Relaxed structures: Nb3VO8

In Nb3VO8, a fraction x of the Nb atoms was replaced by Ta. Every composition used one cell of 12 atoms with 3 of these sites, and the atoms and the lattice relaxed.

Nb3VO8 (C222), relaxed in PBEsol (VASP):
{"group": "C222", "cell": {"a": 5.588, "b": 8.626, "c": 5.588}, "sites": [["Nb", "2a", 0, 0, 0], ["Nb", "4k", 0.25, 0.25, 0.2601], ["O", "4g", 0, 0.2408, 0], ["O", "4h", 0, 0.2571, 0.5], ["O", "8l", 0.2465, 0.4935, 0.2533], ["V", "2c", 0, 0.5, 0.5]]}
